Relaxed structures: InSb

In InSb, one In atom in 16 was replaced by Sc, Zr or Ta. All runs used one cell of 32 atoms, in which the atoms and the lattice relaxed.

InSb (F-43m), relaxed in r2SCAN+D3(BJ):
{"group": "F-43m", "cell": {"a": 6.518}, "sites": [["In", "4a", 0, 0, 0], ["Sb", "4d", 0.25, 0.25, 0.75]]}

Sc substituting for In in InSb (F-43m), 1 in 16, relaxed in r2SCAN:
{"group": "I-43m", "cell": {"a": 13.114}, "sites": [["In", "6b", 0, 0, 0.5], ["In", "24g", 0.0011, 0.2506, 0.2506], ["Sb", "8c", 0.1251, 0.1251, 0.1251], ["Sb", "24g", 0.1245, 0.1245, 0.6257], ["Sc", "2a", 0, 0, 0]]}

Sc substituting for In in InSb (F-43m), 1 in 16, relaxed in PBEsol:
{"group": "I-43m", "cell": {"a": 13.044}, "sites": [["In", "6b", 0, 0, 0.5], ["In", "24g", 0.0013, 0.2506, 0.2506], ["Sb", "8c", 0.1248, 0.1248, 0.1248], ["Sb", "24g", 0.1244, 0.1244, 0.6258], ["Sc", "2a", 0, 0, 0]]}

Sc substituting for In in InSb (F-43m), 1 in 16, relaxed in r2SCAN+D3(BJ):
{"group": "I-43m", "cell": {"a": 13.045}, "sites": [["In", "6b", 0, 0, 0.5], ["In", "24g", 0.0011, 0.2506, 0.2506], ["Sb", "8c", 0.1251, 0.1251, 0.1251], ["Sb", "24g", 0.1245, 0.1245, 0.6257], ["Sc", "2a", 0, 0, 0]]}

Zr substituting for In in InSb (F-43m), 1 in 16, relaxed in r2SCAN:
{"group": "I-43m", "cell": {"a": 13.145}, "sites": [["In", "6b", 0, 0, 0.5], ["In", "24g", 0.0003, 0.2509, 0.7491], ["Sb", "8c", 0.1246, 0.1246, 0.1246], ["Sb", "24g", 0.1245, 0.1245, 0.6252], ["Zr", "2a", 0, 0, 0]]}

Zr substituting for In in InSb (F-43m), 1 in 16, relaxed in PBEsol:
{"group": "I-43m", "cell": {"a": 13.069}, "sites": [["In", "6b", 0, 0, 0.5], ["In", "24g", 0.0003, 0.2508, 0.7492], ["Sb", "8c", 0.1242, 0.1242, 0.1242], ["Sb", "24g", 0.1246, 0.1246, 0.6252], ["Zr", "2a", 0, 0, 0]]}

Zr substituting for In in InSb (F-43m), 1 in 16, relaxed in r2SCAN+D3(BJ):
{"group": "I-43m", "cell": {"a": 13.073}, "sites": [["In", "6b", 0, 0, 0.5], ["In", "24g", 0.0001, 0.2509, 0.7491], ["Sb", "8c", 0.1247, 0.1247, 0.1247], ["Sb", "24g", 0.1245, 0.1245, 0.6253], ["Zr", "2a", 0, 0, 0]]}

Ta substituting for In in InSb (F-43m), 1 in 16, spin-polarized, relaxed in r2SCAN:
{"group": "I-43m", "cell": {"a": 13.088}, "sites": [["In", "6b", 0, 0, 0.5], ["In", "24g", 0.0002, 0.2494, 0.2494], ["Sb", "8c", 0.121, 0.121, 0.121], ["Sb", "24g", 0.125, 0.3747, 0.3747], ["Ta", "2a", 0, 0, 0]]}

Ta substituting for In in InSb (F-43m), 1 in 16, spin-polarized, relaxed in PBEsol:
{"group": "I-43m", "cell": {"a": 13.026}, "sites": [["In", "6b", 0, 0, 0.5], ["In", "24g", 0.0001, 0.2493, 0.7507], ["Sb", "8c", 0.1198, 0.1198, 0.1198], ["Sb", "24g", 0.125, 0.3746, 0.3746], ["Ta", "2a", 0, 0, 0]]}

Ta substituting for In in InSb (F-43m), 1 in 16, spin-polarized, relaxed in r2SCAN+D3(BJ):
{"group": "I-43m", "cell": {"a": 13.016}, "sites": [["In", "6b", 0, 0, 0.5], ["In", "24g", 0.0003, 0.2495, 0.2495], ["Sb", "8c", 0.1212, 0.1212, 0.1212], ["Sb", "24g", 0.1251, 0.3748, 0.3748], ["Ta", "2a", 0, 0, 0]]}
